Crystal record: NaVCoP2 (I-4m2)

NaVCoP2 was built from SrVCoP2 (I-4m2) by replacing Sr by Na.

Structure relaxed by PBEsol in the program VASP. Relaxed separately: the machine-learned potential MACE-MPA-0.

Computing times, on virtual CPUs of a shared Intel Xeon server
Method | k-points | One run
PBEsol (VASP) | 10×10×10 | not given
MS-B86bl (VASP) | 10×10×10 | not given
r2SCAN (GPAW) | 10×10×10 | 6.8 min on 8 CPUs
MACE-MPA-0 | n/a | under 1 s on 1 CPU
PBEsol+DMFT (w2dynamics) | 12×12×12 | not given
One run is the wall time to compute the 5-atom cell from scratch, at fixed geometry with those k-points, plus any analysis of its bands, orbitals and charges, which differs between methods. DMFT's k-points and times are for primitive cells, which can have fewer atoms, and one run covers its bands and all the iterations of its loop.

The cell's proportions changed by 23% as it relaxed. The formation energy's elemental references include orthorhombic P. The anisotropy is the energy with the spins across an axis, as a mean over such directions, less that with them along it. Here that axis is the crystal's main axis of symmetry. It is the spin-orbit part alone, with no dipolar or shape energy, for a perfectly ordered crystal at 0 K, from the magnetic force theorem on a finer k-mesh than the one listed (in the first method, 17×17×17). In tests on 17 metals, PBEsol gave the measured sign for 16, but came within a factor of two for only 10. Bulk NaVCoP2 was computed with parallel spins. At its relaxed geometry under PBEsol, the lower of two antiparallel starts ends within 15 meV per magnetic atom, so the true order is left open.

The crystal is tetragonal (I-4m2). Its primitive cell in extended XYZ format, in Å:
5
Lattice="0 -3.8541 0 -3.8541 0 0 1.9271 -1.9271 -4.8578" pbc="T T T"
P -1.927 -1.927 -1.218
P 0 -3.854 -3.64
V 0 -1.927 -2.429
Co -1.927 -3.854 -2.429
Na 0 0 0

Property | PBEsol | MACE-MPA-0
Formation energy (eV/atom) | −0.563 | −0.543
Spin moment per atom (μB) | 0.21 | n/a
Volume per atom (Å³) | 14.43 | 15.00
Magnetocrystalline anisotropy (positive for an easy axis), in meV/atom | −0.011 | n/a

It has no band gap in PBEsol, and the states at the Fermi level are mainly V d and Co d. r2SCAN in the program GPAW disagrees on the spin moment per atom, giving 0.38 μB. The hybrid HSE06 in the program VASP has no result, as it failed a test of convergence. Dynamical mean-field theory (PBEsol+DMFT in w2dynamics; U = 7.3 eV and J = 0.88 eV on Co d; U = 4.9 eV and J = 0.64 eV on V d; a static U of 2 eV on P p) describes the paramagnet at 600 K. Such results depend on U and J, and some true Mott insulators stay metals. The paramagnet is a Fermi liquid. It has a mass enhancement of 1.6 and no large unscreened d moment.

At 0 K, MACE-MPA-0 finds no imaginary vibration in a supercell of 40 atoms.